Relaxed structures: Hg5SSeTe3

A uniaxial stress strained Hg5SSeTe3 along [0001]. Positive strain is tensile. Indices refer to the conventional cell of the ordered crystal (R3m). The atoms and the rest of the lattice relaxed, so that the only stress is the imposed one.

Hg5SSeTe3 (R3m), relaxed in LDA (CP2K):
{"group": "R3m", "cell": {"a": 4.434, "c": 54.366}, "sites": [["Hg", "3a", 0, 0, 0.1986], ["Hg", "3a", 0, 0, 0.4035], ["Hg", "3a", 0, 0, 0.6032], ["Hg", "3a", 0, 0, 0.7947], ["Hg", "3a", 0, 0, 0.9993], ["S", "3a", 0, 0, 0.7484], ["Se", "3a", 0, 0, 0.9511], ["Te", "3a", 0, 0, 0.1476], ["Te", "3a", 0, 0, 0.3519], ["Te", "3a", 0, 0, 0.5516]]}

Hg5SSeTe3 (R3m), -2% uniaxial strain along [0001], relaxed in r2SCAN (our DFT code):
{"group": "R3m", "cell": {"a": 4.536, "c": 54.083}, "sites": [["Hg", "3a", 0, 0, 0.1991], ["Hg", "3a", 0, 0, 0.4036], ["Hg", "3a", 0, 0, 0.6034], ["Hg", "3a", 0, 0, 0.7954], ["Hg", "3a", 0, 0, 0.9998], ["S", "3a", 0, 0, 0.7483], ["Se", "3a", 0, 0, 0.9507], ["Te", "3a", 0, 0, 0.1473], ["Te", "3a", 0, 0, 0.3513], ["Te", "3a", 0, 0, 0.5511]]}

Hg5SSeTe3 (R3m), -2% uniaxial strain along [0001], relaxed in PBEsol (our DFT code):
{"group": "R3m", "cell": {"a": 4.492, "c": 53.612}, "sites": [["Hg", "3a", 0, 0, 0.0002], ["Hg", "3a", 0, 0, 0.2048], ["Hg", "3a", 0, 0, 0.3965], ["Hg", "3a", 0, 0, 0.5962], ["Hg", "3a", 0, 0, 0.8009], ["S", "3a", 0, 0, 0.2519], ["Se", "3a", 0, 0, 0.0493], ["Te", "3a", 0, 0, 0.4489], ["Te", "3a", 0, 0, 0.6486], ["Te", "3a", 0, 0, 0.8527]]}

Hg5SSeTe3 (R3m), -2% uniaxial strain along [0001], relaxed in SOGGA (VASP):
{"group": "R3m", "cell": {"a": 4.477, "c": 53.435}, "sites": [["Hg", "3a", 0, 0, 0.1991], ["Hg", "3a", 0, 0, 0.4038], ["Hg", "3a", 0, 0, 0.6035], ["Hg", "3a", 0, 0, 0.7952], ["Hg", "3a", 0, 0, 0.9999], ["S", "3a", 0, 0, 0.748], ["Se", "3a", 0, 0, 0.9507], ["Te", "3a", 0, 0, 0.1473], ["Te", "3a", 0, 0, 0.3515], ["Te", "3a", 0, 0, 0.5511]]}

Hg5SSeTe3 (R3m), -2% uniaxial strain along [0001], relaxed in LDA (CP2K):
{"group": "R3m", "cell": {"a": 4.462, "c": 53.279}, "sites": [["Hg", "3a", 0, 0, 0.199], ["Hg", "3a", 0, 0, 0.404], ["Hg", "3a", 0, 0, 0.6037], ["Hg", "3a", 0, 0, 0.795], ["Hg", "3a", 0, 0, 0.9998], ["S", "3a", 0, 0, 0.7478], ["Se", "3a", 0, 0, 0.9507], ["Te", "3a", 0, 0, 0.1472], ["Te", "3a", 0, 0, 0.3516], ["Te", "3a", 0, 0, 0.5513]]}

Hg5SSeTe3 (R3m), -1% uniaxial strain along [0001], relaxed in r2SCAN (our DFT code):
{"group": "R3m", "cell": {"a": 4.521, "c": 54.635}, "sites": [["Hg", "3a", 0, 0, 0.0004], ["Hg", "3a", 0, 0, 0.2048], ["Hg", "3a", 0, 0, 0.3968], ["Hg", "3a", 0, 0, 0.5966], ["Hg", "3a", 0, 0, 0.8011], ["S", "3a", 0, 0, 0.2515], ["Se", "3a", 0, 0, 0.0491], ["Te", "3a", 0, 0, 0.4487], ["Te", "3a", 0, 0, 0.6485], ["Te", "3a", 0, 0, 0.8525]]}

Hg5SSeTe3 (R3m), -1% uniaxial strain along [0001], relaxed in PBEsol (our DFT code):
{"group": "R3m", "cell": {"a": 4.478, "c": 54.159}, "sites": [["Hg", "3a", 0, 0, 0.1989], ["Hg", "3a", 0, 0, 0.4035], ["Hg", "3a", 0, 0, 0.6032], ["Hg", "3a", 0, 0, 0.7951], ["Hg", "3a", 0, 0, 0.9996], ["S", "3a", 0, 0, 0.7483], ["Se", "3a", 0, 0, 0.9509], ["Te", "3a", 0, 0, 0.1475], ["Te", "3a", 0, 0, 0.3516], ["Te", "3a", 0, 0, 0.5513]]}

Hg5SSeTe3 (R3m), -1% uniaxial strain along [0001], relaxed in SOGGA (VASP):
{"group": "R3m", "cell": {"a": 4.463, "c": 53.98}, "sites": [["Hg", "3a", 0, 0, 0.0003], ["Hg", "3a", 0, 0, 0.2049], ["Hg", "3a", 0, 0, 0.3968], ["Hg", "3a", 0, 0, 0.5964], ["Hg", "3a", 0, 0, 0.8011], ["S", "3a", 0, 0, 0.2517], ["Se", "3a", 0, 0, 0.0491], ["Te", "3a", 0, 0, 0.4487], ["Te", "3a", 0, 0, 0.6484], ["Te", "3a", 0, 0, 0.8525]]}

Hg5SSeTe3 (R3m), -1% uniaxial strain along [0001], relaxed in LDA (CP2K):
{"group": "R3m", "cell": {"a": 4.448, "c": 53.822}, "sites": [["Hg", "3a", 0, 0, 0.1988], ["Hg", "3a", 0, 0, 0.4038], ["Hg", "3a", 0, 0, 0.6034], ["Hg", "3a", 0, 0, 0.7948], ["Hg", "3a", 0, 0, 0.9995], ["S", "3a", 0, 0, 0.7481], ["Se", "3a", 0, 0, 0.9509], ["Te", "3a", 0, 0, 0.1474], ["Te", "3a", 0, 0, 0.3517], ["Te", "3a", 0, 0, 0.5514]]}

Hg5SSeTe3 (R3m), +1% uniaxial strain along [0001], relaxed in r2SCAN (our DFT code):
{"group": "R3m", "cell": {"a": 4.493, "c": 55.739}, "sites": [["Hg", "3a", 0, 0, 0.0008], ["Hg", "3a", 0, 0, 0.2051], ["Hg", "3a", 0, 0, 0.3973], ["Hg", "3a", 0, 0, 0.597], ["Hg", "3a", 0, 0, 0.8015], ["S", "3a", 0, 0, 0.251], ["Se", "3a", 0, 0, 0.0487], ["Te", "3a", 0, 0, 0.4484], ["Te", "3a", 0, 0, 0.6481], ["Te", "3a", 0, 0, 0.8521]]}

Hg5SSeTe3 (R3m), +1% uniaxial strain along [0001], relaxed in PBEsol (our DFT code):
{"group": "R3m", "cell": {"a": 4.45, "c": 55.253}, "sites": [["Hg", "3a", 0, 0, 0.1985], ["Hg", "3a", 0, 0, 0.4031], ["Hg", "3a", 0, 0, 0.6028], ["Hg", "3a", 0, 0, 0.7948], ["Hg", "3a", 0, 0, 0.9992], ["S", "3a", 0, 0, 0.7489], ["Se", "3a", 0, 0, 0.9513], ["Te", "3a", 0, 0, 0.1479], ["Te", "3a", 0, 0, 0.3519], ["Te", "3a", 0, 0, 0.5516]]}

Hg5SSeTe3 (R3m), +1% uniaxial strain along [0001], relaxed in SOGGA (VASP):
{"group": "R3m", "cell": {"a": 4.435, "c": 55.071}, "sites": [["Hg", "3a", 0, 0, 0.0008], ["Hg", "3a", 0, 0, 0.2052], ["Hg", "3a", 0, 0, 0.3973], ["Hg", "3a", 0, 0, 0.5968], ["Hg", "3a", 0, 0, 0.8015], ["S", "3a", 0, 0, 0.2512], ["Se", "3a", 0, 0, 0.0487], ["Te", "3a", 0, 0, 0.4484], ["Te", "3a", 0, 0, 0.648], ["Te", "3a", 0, 0, 0.8521]]}

Hg5SSeTe3 (R3m), +1% uniaxial strain along [0001], relaxed in LDA (CP2K):
{"group": "R3m", "cell": {"a": 4.42, "c": 54.91}, "sites": [["Hg", "3a", 0, 0, 0.0009], ["Hg", "3a", 0, 0, 0.2055], ["Hg", "3a", 0, 0, 0.397], ["Hg", "3a", 0, 0, 0.5967], ["Hg", "3a", 0, 0, 0.8016], ["S", "3a", 0, 0, 0.2513], ["Se", "3a", 0, 0, 0.0487], ["Te", "3a", 0, 0, 0.4483], ["Te", "3a", 0, 0, 0.6479], ["Te", "3a", 0, 0, 0.8522]]}

Hg5SSeTe3 (R3m), +2% uniaxial strain along [0001], relaxed in r2SCAN (our DFT code):
{"group": "R3m", "cell": {"a": 4.48, "c": 56.291}, "sites": [["Hg", "3a", 0, 0, 0.001], ["Hg", "3a", 0, 0, 0.2053], ["Hg", "3a", 0, 0, 0.3975], ["Hg", "3a", 0, 0, 0.5972], ["Hg", "3a", 0, 0, 0.8017], ["S", "3a", 0, 0, 0.2508], ["Se", "3a", 0, 0, 0.0485], ["Te", "3a", 0, 0, 0.4483], ["Te", "3a", 0, 0, 0.648], ["Te", "3a", 0, 0, 0.8519]]}

Hg5SSeTe3 (R3m), +2% uniaxial strain along [0001], relaxed in PBEsol (our DFT code):
{"group": "R3m", "cell": {"a": 4.437, "c": 55.8}, "sites": [["Hg", "3a", 0, 0, 0.001], ["Hg", "3a", 0, 0, 0.2054], ["Hg", "3a", 0, 0, 0.3974], ["Hg", "3a", 0, 0, 0.5971], ["Hg", "3a", 0, 0, 0.8017], ["S", "3a", 0, 0, 0.2509], ["Se", "3a", 0, 0, 0.0485], ["Te", "3a", 0, 0, 0.4483], ["Te", "3a", 0, 0, 0.6479], ["Te", "3a", 0, 0, 0.8519]]}

Hg5SSeTe3 (R3m), +2% uniaxial strain along [0001], relaxed in SOGGA (VASP):
{"group": "R3m", "cell": {"a": 4.422, "c": 55.616}, "sites": [["Hg", "3a", 0, 0, 0.1983], ["Hg", "3a", 0, 0, 0.403], ["Hg", "3a", 0, 0, 0.6025], ["Hg", "3a", 0, 0, 0.7946], ["Hg", "3a", 0, 0, 0.9991], ["S", "3a", 0, 0, 0.7491], ["Se", "3a", 0, 0, 0.9515], ["Te", "3a", 0, 0, 0.1481], ["Te", "3a", 0, 0, 0.3521], ["Te", "3a", 0, 0, 0.5517]]}

Hg5SSeTe3 (R3m), +2% uniaxial strain along [0001], relaxed in LDA (CP2K):
{"group": "R3m", "cell": {"a": 4.406, "c": 55.453}, "sites": [["Hg", "3a", 0, 0, 0.0011], ["Hg", "3a", 0, 0, 0.2056], ["Hg", "3a", 0, 0, 0.3972], ["Hg", "3a", 0, 0, 0.5969], ["Hg", "3a", 0, 0, 0.8017], ["S", "3a", 0, 0, 0.2511], ["Se", "3a", 0, 0, 0.0485], ["Te", "3a", 0, 0, 0.4481], ["Te", "3a", 0, 0, 0.6478], ["Te", "3a", 0, 0, 0.852]]}

Hg5SSeTe3 (R3m), +2% uniaxial strain along [0001], other dimensions held, relaxed in r2SCAN (our DFT code):
{"group": "R3m", "cell": {"a": 4.507, "c": 56.291}, "sites": [["Hg", "3a", 0, 0, 0.0009], ["Hg", "3a", 0, 0, 0.2052], ["Hg", "3a", 0, 0, 0.3974], ["Hg", "3a", 0, 0, 0.5972], ["Hg", "3a", 0, 0, 0.8016], ["S", "3a", 0, 0, 0.2508], ["Se", "3a", 0, 0, 0.0486], ["Te", "3a", 0, 0, 0.4484], ["Te", "3a", 0, 0, 0.6481], ["Te", "3a", 0, 0, 0.852]]}

Hg5SSeTe3 (R3m), +2% uniaxial strain along [0001], other dimensions held, relaxed in PBEsol (our DFT code):
{"group": "R3m", "cell": {"a": 4.464, "c": 55.8}, "sites": [["Hg", "3a", 0, 0, 0.0009], ["Hg", "3a", 0, 0, 0.2052], ["Hg", "3a", 0, 0, 0.3974], ["Hg", "3a", 0, 0, 0.5971], ["Hg", "3a", 0, 0, 0.8016], ["S", "3a", 0, 0, 0.2509], ["Se", "3a", 0, 0, 0.0486], ["Te", "3a", 0, 0, 0.4484], ["Te", "3a", 0, 0, 0.648], ["Te", "3a", 0, 0, 0.852]]}

Hg5SSeTe3 (R3m), +2% uniaxial strain along [0001], other dimensions held, relaxed in SOGGA (VASP):
{"group": "R3m", "cell": {"a": 4.449, "c": 55.616}, "sites": [["Hg", "3a", 0, 0, 0.0009], ["Hg", "3a", 0, 0, 0.2052], ["Hg", "3a", 0, 0, 0.3974], ["Hg", "3a", 0, 0, 0.597], ["Hg", "3a", 0, 0, 0.8016], ["S", "3a", 0, 0, 0.2509], ["Se", "3a", 0, 0, 0.0486], ["Te", "3a", 0, 0, 0.4484], ["Te", "3a", 0, 0, 0.648], ["Te", "3a", 0, 0, 0.852]]}

Hg5SSeTe3 (R3m), +2% uniaxial strain along [0001], other dimensions held, relaxed in LDA (CP2K):
{"group": "R3m", "cell": {"a": 4.434, "c": 55.453}, "sites": [["Hg", "3a", 0, 0, 0.1984], ["Hg", "3a", 0, 0, 0.4032], ["Hg", "3a", 0, 0, 0.6028], ["Hg", "3a", 0, 0, 0.7945], ["Hg", "3a", 0, 0, 0.999], ["S", "3a", 0, 0, 0.7489], ["Se", "3a", 0, 0, 0.9514], ["Te", "3a", 0, 0, 0.1479], ["Te", "3a", 0, 0, 0.3521], ["Te", "3a", 0, 0, 0.5517]]}
